Crystal record: CsLiPbSe2 (C2/m)

The starting structure is a calculated one from the Alexandria database (agm004992592).

How was it computed?
Structure relaxed by HSE06 in our DFT code. Also run on that structure: the hybrid HSE03+SOC (our DFT code). Relaxed separately: r2SCAN (our DFT code).

Computing times, on virtual CPUs of a shared Intel Xeon server
Method | k-points | One run
HSE06 (our DFT code) | 6×6×3 | 73 s on 6 CPUs
HSE06 (VASP) | 4×4×2 | not given
r2SCAN (our DFT code) | 6×6×3 | 77 s on 2 CPUs
MS1 (VASP) | 6×6×3 | not given
r2SCAN+rVV10 (our DFT code) | 6×6×3 | 68 s on 1 CPU
HSE03+SOC (our DFT code) | 4×4×2 | 3 min on 8 CPUs
One run is the wall time to compute the 10-atom cell from scratch, at fixed geometry with those k-points, plus any analysis of its bands, orbitals and charges, which differs between methods. Semilocal runs correct the energies, forces and stresses of HSE06 (VASP) and HSE03+SOC (our DFT code) for a coarse k-mesh, and a single run's time leaves them out.

HSE03 is the screened hybrid HSE with about the range that was first printed for it, which is shorter than HSE06's.

Where are the atoms?
The crystal is monoclinic (C2/m). Its primitive cell in POSCAR format:
CsLiPbSe2
1.0
7.9718 -2.2481 0.0712
7.9718 2.2481 0.0712
-0.4008 0 9.9392
Li Se Cs Pb
2 4 2 2
Direct
0.1959 0.1959 0.5621
0.8041 0.8041 0.4379
0.1536 0.1536 0.8128
0.8464 0.8464 0.1872
0.3592 0.3592 0.5363
0.6408 0.6408 0.4637
0.1661 0.1661 0.1797
0.8339 0.8339 0.8203
0.4394 0.4394 0.2967
0.5606 0.5606 0.7033

Pb has 4 Se at 2.74 to 3.57 Å.

What does the calculation predict?
Band gap (eV): HSE06 gives 2.16, r2SCAN gives 1.89, HSE03+SOC gives 1.81
Formation energy (eV/atom): HSE06 gives −1.037, r2SCAN gives −1.109
Volume per atom (Å³): HSE06 gives 35.64, r2SCAN gives 35.04
Harmonic-mean electron mass (m_e): r2SCAN gives 0.461, HSE03+SOC gives 0.518
Harmonic-mean hole mass (m_e): r2SCAN gives 1.74, HSE03+SOC gives 1.50

In HSE06 the gap is indirect; the conduction edge is mainly Pb p. The machine-learned potential PET-OMAD-S+D3(BJ) disagrees on the volume per atom, giving 31.00 Å³.

What is known of its stability?
At 0 K, PBEsol in our DFT code finds almost no stiffness against one strain.